Monoclinic Ba2Cu3AgO4 from first principles

Ba2Cu3AgO4 was derived from BaAg2O2 (I41/amd) by replacing 75% of the Ag by Cu in an ordered pattern.

Method
r2SCAN: meta-GGA DFT (VASP), gave the structure
HSE03: hybrid DFT (VASP), at the r2SCAN geometry
PBEsol: plane-wave DFT (Quantum ESPRESSO), relaxed for itself

Computing times, on virtual CPUs of a shared Intel Xeon server
Method | k-points | One run
r2SCAN (VASP) | 7×7×7 | not given
PBEsol (Quantum ESPRESSO) | 7×7×7 | 3.3 min on 16 CPUs
r2SCAN+rVV10 (VASP) | 7×7×7 | not given
HSE03 (VASP) | 4×4×4 | not given
One run is the wall time to compute the 10-atom cell from scratch, at fixed geometry with those k-points, plus any analysis of its bands, orbitals and charges, which differs between methods.

Structure
The crystal is monoclinic (C2/m). Its primitive cell in JSON:
{"lattice_angstrom": [[-2.8383, 3.0378, 5.1768], [2.8383, -2.8212, 5.0602], [2.8383, 2.8212, -5.0602]], "species": ["O", "O", "O", "O", "Cu", "Cu", "Cu", "Ag", "Ba", "Ba"], "fractional": [[0.98, 0.4892, 0.4909], [0.273, 0.2508, 0.0223], [0.77, 0.7608, 0.0091], [0.477, 0.9992, 0.4777], [0.375, 0.125, 0.25], [0.875, 0.125, 0.25], [0.875, 0.625, 0.75], [0.875, 0.125, 0.75], [0.4994, 0.5019, 0.9975], [0.2506, 0.7481, 0.5025]]}

Properties
Property | Method and value
Band gap (eV) | r2SCAN gives 1.92, HSE03 gives 2.71, PBEsol gives 1.48
Formation energy (eV/atom) | r2SCAN gives −1.475, PBEsol gives −1.315
Volume per atom (Å³) | r2SCAN gives 17.02, PBEsol gives 16.62
Harmonic-mean electron mass (m_e) | r2SCAN gives 0.401

In r2SCAN the gap is direct; the valence edge is mainly Cu d and O p; the conduction edge is mainly Ba d and Cu p.

Stability
At 0 K, the machine-learned potential SevenNet-0 finds no imaginary vibration in a supercell of 80 atoms. Its r2SCAN energy of mixing from BaAg2O2 and BaCu2O2 in the I41/amd structure is −3 meV/atom.